Crystal record: AgAu5Cu (Imm2)

AgAu5Cu was modelled from Ag6Cu (Immm) by replacing 83.3% of the Ag by Au in an ordered pattern.

r2SCAN: meta-GGA DFT, gave the structure
HSE06: hybrid DFT, relaxed for itself
PBEsol: plane-wave DFT, relaxed for itself
PET-OMat-S: machine-learned potential, relaxed for itself

Computing times, on virtual CPUs of a shared Intel Xeon server
Method | k-points | One run
r2SCAN | 12×12×12 | 6.1 min on 2 CPUs
PBEsol | 12×12×12 | 7.3 min on 1 CPU
HSE06 | 10×10×10 | 2.7 min on 16 CPUs
PET-OMat-S | n/a | under 1 s on 1 CPU
One run is the wall time to compute the 7-atom cell from scratch, at fixed geometry with those k-points, plus any analysis of its bands, orbitals and charges, which differs between methods.

HSE06 tends to make a metal's bands too wide and its moments too large, so a GGA is often nearer to measurement. The density of states is a broadened average over interpolated bands, and can be 20% or more from the value at the Fermi level itself.

The crystal is orthorhombic, Imm2 (No. 44), with a = 2.912 Å, b = 3.914 Å, c = 20.547 Å. Its sites are Cu 2a (0, 0, 0.9998); Au 2a (0, 0, 0.8606), 2a (0, 0, 0.1389), 2a (0, 0, 0.7139), 2a (0, 0, 0.5659), 2a (0, 0, 0.4338); Ag 2a (0, 0, 0.2870).

Property | r2SCAN | HSE06 | PBEsol | PET-OMat-S
Formation energy (eV/atom) | −0.029 | −0.033 | −0.021 | −0.035
Volume per atom (Å³) | 16.72 | 16.88 | 16.23 | 17.12
Bulk modulus (GPa) | n/a | n/a | 164 | 127
Density of states within 0.4 eV of E_F (states/eV per atom) | 0.26 | 0.22 | 0.28 | n/a
Shear modulus (GPa) | n/a | n/a | 26 | 16
Debye temperature from elasticity (K) | n/a | n/a | 165 | 133

It has no band gap in r2SCAN. It has none in HSE06 either.

At 0 K, PBEsol finds no imaginary vibration at the zone centre.